Orthorhombic TaSbO5 from first principles

TaSbO5 was built from TaNbO5 (Pmc21; itself made from Ta2O5 by substitution) by replacing Nb by Sb.

How was it computed?
The geometry is from PBE (Quantum ESPRESSO, 50 Ry cutoff) under symmetry constraints. Single-point runs followed with the hybrid HSE06@PBE (GPAW). Values from the machine-learned potential PET-MAD-S 1.6 follow a separate relaxation.

Computing times, on virtual CPUs of a shared server
Method | k-points | One run
PBE (Quantum ESPRESSO) | 7×4×2 | 2.2 min on 8 CPUs
LAK (VASP) | 7×4×2 | not given
HSE06@PBE (GPAW) | 4×2×1 | not given
PET-MAD-S 1.6 | n/a | under 1 s on 1 CPU
One run is the wall time to compute the 14-atom cell from scratch, at fixed geometry with those k-points, plus any analysis of its bands, orbitals and charges, which differs between methods.

An atom moved by 0.8 Å as the cell relaxed, so its bonds may not be those that it was built with.

What does the calculation predict?
Property | Method and value
Band gap (eV) | PBE gives 1.64, HSE06@PBE gives 3.30
Formation energy (eV/atom) | PBE gives −1.894
Volume per atom (Å³) | PBE gives 16.19, PET-MAD-S 1.6 gives 15.47
Bulk modulus (GPa) | PET-MAD-S 1.6 gives 37

In PBE the gap is indirect; the valence edge is mainly O p; the conduction edge is mainly Sb s and O p. PBEsol+U in the program VASP has no result, as its relaxation didn't settle in 14 steps. Local-orbital LDA in the program SIESTA has no result, as its relaxation didn't settle in 14 steps.

What is known of its stability?
At 0 K, PET-MAD-S 1.6 finds no imaginary vibration in a supercell of 56 atoms.

Where are the atoms?
The crystal is orthorhombic (Pmc21). Its primitive cell in POSCAR format:
TaSbO5
1.0
0 3.5449 0
5.0871 0 0
0 0 -12.5707
O Sb Ta
10 2 2
Direct
0 0.002 0.8697
0 0.4815 0.1301
0 0.5185 0.6301
0 0.998 0.3697
0.5 0.0098 0.7042
0.5 0.4821 0.2958
0.5 0.5179 0.7958
0.5 0.9902 0.2042
0.5 0.7412 0.9984
0.5 0.2588 0.4984
0.5 0.6432 0.1483
0.5 0.3568 0.6483
0.5 0.8572 0.8534
0.5 0.1428 0.3534